Relaxed structures: Ag2HgSnSe2Te2

In Ag2HgSnSe2Te2, one Sn atom in 4 was replaced by Ga, In or Bi. All runs used one cell of 32 atoms, in which the atoms and the lattice relaxed.

Ag2HgSnSe2Te2 (Fmm2), relaxed in HSE06:
{"group": "Fmm2", "cell": {"a": 8.739, "b": 8.983, "c": 12.71}, "sites": [["Ag", "8b", 0.25, 0.25, 0.0011], ["Hg", "4a", 0, 0, 0.2377], ["Se", "8d", 0.24, 0, 0.6134], ["Sn", "4a", 0, 0, 0.7311], ["Te", "8c", 0, 0.243, 0.864]]}

Ga substituting for Sn in Ag2HgSnSe2Te2 (Fmm2), 1 in 4, relaxed in r2SCAN:
{"group": "Imm2", "cell": {"a": 8.958, "b": 17.137, "c": 12.706}, "sites": [["Ag", "8e", 0.248, 0.3773, 0.9983], ["Ag", "8e", 0.2487, 0.1239, 0.0065], ["Ga", "2a", 0, 0, 0.229], ["Hg", "2a", 0, 0, 0.7345], ["Hg", "2b", 0, 0.5, 0.7498], ["Hg", "4d", 0, 0.2429, 0.2332], ["Se", "4d", 0, 0.114, 0.1148], ["Se", "4d", 0, 0.1293, 0.6092], ["Se", "4d", 0, 0.3711, 0.614], ["Se", "4d", 0, 0.3778, 0.1112], ["Sn", "2b", 0, 0.5, 0.2298], ["Sn", "4d", 0, 0.2494, 0.7321], ["Te", "4c", 0.2303, 0, 0.3586], ["Te", "4c", 0.2443, 0.5, 0.3652], ["Te", "8e", 0.2457, 0.2484, 0.8661]]}

Ga substituting for Sn in Ag2HgSnSe2Te2 (Fmm2), 1 in 4, relaxed in PBEsol:
{"group": "Imm2", "cell": {"a": 8.873, "b": 17.027, "c": 12.5}, "sites": [["Ag", "8e", 0.2478, 0.124, 0.0066], ["Ag", "8e", 0.2488, 0.377, 0.9985], ["Ga", "2a", 0, 0, 0.2307], ["Hg", "2a", 0, 0, 0.7336], ["Hg", "2b", 0, 0.5, 0.7454], ["Hg", "4d", 0, 0.2449, 0.2323], ["Se", "4d", 0, 0.115, 0.1141], ["Se", "4d", 0, 0.1282, 0.6068], ["Se", "4d", 0, 0.3722, 0.6112], ["Se", "4d", 0, 0.3768, 0.1082], ["Sn", "2b", 0, 0.5, 0.2303], ["Sn", "4d", 0, 0.2494, 0.7327], ["Te", "4c", 0.2332, 0, 0.3608], ["Te", "4c", 0.2466, 0.5, 0.3679], ["Te", "8e", 0.248, 0.2484, 0.8687]]}

Ga substituting for Sn in Ag2HgSnSe2Te2 (Fmm2), 1 in 4, relaxed in HSE06:
{"group": "Imm2", "cell": {"a": 8.947, "b": 17.076, "c": 12.824}, "sites": [["Ag", "8e", 0.2479, 0.3776, 0.9985], ["Ag", "8e", 0.2482, 0.1243, 0.006], ["Ga", "2a", 0, 0, 0.2295], ["Hg", "2a", 0, 0, 0.7347], ["Hg", "2b", 0, 0.5, 0.7483], ["Hg", "4d", 0, 0.2432, 0.233], ["Se", "4d", 0, 0.1145, 0.1162], ["Se", "4d", 0, 0.1295, 0.6115], ["Se", "4d", 0, 0.3708, 0.6153], ["Se", "4d", 0, 0.3782, 0.1134], ["Sn", "2b", 0, 0.5, 0.2309], ["Sn", "4d", 0, 0.2496, 0.7325], ["Te", "4c", 0.2314, 0, 0.3574], ["Te", "4c", 0.2441, 0.5, 0.3636], ["Te", "8e", 0.2453, 0.2488, 0.864]]}

In substituting for Sn in Ag2HgSnSe2Te2 (Fmm2), 1 in 4, relaxed in r2SCAN:
{"group": "Imm2", "cell": {"a": 8.999, "b": 17.237, "c": 12.753}, "sites": [["Ag", "8e", 0.2465, 0.126, 0.4978], ["Ag", "8e", 0.2483, 0.1246, 0.9974], ["Hg", "2a", 0, 0, 0.2508], ["Hg", "2b", 0, 0.5, 0.2638], ["Hg", "4d", 0, 0.2564, 0.7689], ["In", "2b", 0, 0.5, 0.7723], ["Se", "4d", 0, 0.1215, 0.8864], ["Se", "4d", 0, 0.1281, 0.3859], ["Se", "4d", 0, 0.3699, 0.3883], ["Se", "4d", 0, 0.3788, 0.8952], ["Sn", "2a", 0, 0, 0.7686], ["Sn", "4d", 0, 0.2493, 0.2673], ["Te", "4c", 0.2403, 0.5, 0.633], ["Te", "4c", 0.244, 0, 0.6341], ["Te", "8e", 0.2471, 0.2492, 0.1356]]}

In substituting for Sn in Ag2HgSnSe2Te2 (Fmm2), 1 in 4, relaxed in PBEsol:
{"group": "Imm2", "cell": {"a": 8.909, "b": 17.136, "c": 12.54}, "sites": [["Ag", "8e", 0.2476, 0.126, 0.498], ["Ag", "8e", 0.2486, 0.1244, 0.9971], ["Hg", "2a", 0, 0, 0.2556], ["Hg", "2b", 0, 0.5, 0.2651], ["Hg", "4d", 0, 0.2551, 0.769], ["In", "2b", 0, 0.5, 0.7707], ["Se", "4d", 0, 0.1227, 0.8887], ["Se", "4d", 0, 0.1271, 0.3892], ["Se", "4d", 0, 0.3711, 0.3908], ["Se", "4d", 0, 0.3781, 0.8959], ["Sn", "2a", 0, 0, 0.7679], ["Sn", "4d", 0, 0.2493, 0.2669], ["Te", "4c", 0.2434, 0.5, 0.6312], ["Te", "4c", 0.2465, 0, 0.6314], ["Te", "8e", 0.2491, 0.249, 0.1327]]}

In substituting for Sn in Ag2HgSnSe2Te2 (Fmm2), 1 in 4, relaxed in HSE06:
{"group": "Imm2", "cell": {"a": 8.989, "b": 17.176, "c": 12.866}, "sites": [["Ag", "8e", 0.2475, 0.1265, 0.4981], ["Ag", "8e", 0.2483, 0.1241, 0.9976], ["Hg", "2a", 0, 0, 0.2523], ["Hg", "2b", 0, 0.5, 0.2632], ["Hg", "4d", 0, 0.2558, 0.7692], ["In", "2b", 0, 0.5, 0.7716], ["Se", "4d", 0, 0.121, 0.8845], ["Se", "4d", 0, 0.1286, 0.3847], ["Se", "4d", 0, 0.3699, 0.386], ["Se", "4d", 0, 0.3785, 0.893], ["Sn", "2a", 0, 0, 0.7675], ["Sn", "4d", 0, 0.2492, 0.2669], ["Te", "4c", 0.2412, 0.5, 0.6349], ["Te", "4c", 0.2437, 0, 0.6355], ["Te", "8e", 0.2466, 0.2489, 0.1375]]}

Bi substituting for Sn in Ag2HgSnSe2Te2 (Fmm2), 1 in 4, relaxed in r2SCAN:
{"group": "Imm2", "cell": {"a": 8.986, "b": 17.575, "c": 12.714}, "sites": [["Ag", "8e", 0.2418, 0.372, 0.498], ["Ag", "8e", 0.2491, 0.1257, 0.5048], ["Bi", "2a", 0, 0, 0.2165], ["Hg", "2a", 0, 0, 0.7405], ["Hg", "2b", 0, 0.5, 0.7499], ["Hg", "4d", 0, 0.2488, 0.2295], ["Se", "4d", 0, 0.1304, 0.6164], ["Se", "4d", 0, 0.1344, 0.0945], ["Se", "4d", 0, 0.372, 0.6162], ["Se", "4d", 0, 0.3812, 0.1141], ["Sn", "2b", 0, 0.5, 0.233], ["Sn", "4d", 0, 0.2515, 0.7337], ["Te", "4c", 0.2429, 0.5, 0.3692], ["Te", "4c", 0.2431, 0, 0.3738], ["Te", "8e", 0.2489, 0.2528, 0.8644]]}

Bi substituting for Sn in Ag2HgSnSe2Te2 (Fmm2), 1 in 4, relaxed in PBEsol:
{"group": "Imm2", "cell": {"a": 8.892, "b": 17.502, "c": 12.476}, "sites": [["Ag", "8e", 0.243, 0.3726, 0.4982], ["Ag", "8e", 0.249, 0.1253, 0.5043], ["Bi", "2a", 0, 0, 0.2164], ["Hg", "2a", 0, 0, 0.7381], ["Hg", "2b", 0, 0.5, 0.7455], ["Hg", "4d", 0, 0.2503, 0.23], ["Se", "4d", 0, 0.1289, 0.6137], ["Se", "4d", 0, 0.1357, 0.0942], ["Se", "4d", 0, 0.3731, 0.6133], ["Se", "4d", 0, 0.3801, 0.1118], ["Sn", "2b", 0, 0.5, 0.2335], ["Sn", "4d", 0, 0.2512, 0.7339], ["Te", "4c", 0.2452, 0, 0.3753], ["Te", "4c", 0.2458, 0.5, 0.372], ["Te", "8e", 0.2492, 0.2475, 0.3679]]}

Bi substituting for Sn in Ag2HgSnSe2Te2 (Fmm2), 1 in 4, relaxed in HSE06:
{"group": "Imm2", "cell": {"a": 8.996, "b": 17.595, "c": 12.749}, "sites": [["Ag", "8e", 0.247, 0.3726, 0.4978], ["Ag", "8e", 0.2486, 0.1257, 0.5037], ["Bi", "2a", 0, 0, 0.227], ["Hg", "2a", 0, 0, 0.7408], ["Hg", "2b", 0, 0.5, 0.739], ["Hg", "4d", 0, 0.251, 0.2326], ["Se", "4d", 0, 0.1292, 0.1038], ["Se", "4d", 0, 0.1306, 0.617], ["Se", "4d", 0, 0.3705, 0.6145], ["Se", "4d", 0, 0.3813, 0.1147], ["Sn", "2b", 0, 0.5, 0.2328], ["Sn", "4d", 0, 0.2512, 0.7327], ["Te", "4c", 0.2424, 0.5, 0.3663], ["Te", "4c", 0.2487, 0.5, 0.8714], ["Te", "8e", 0.2459, 0.252, 0.8629]]}
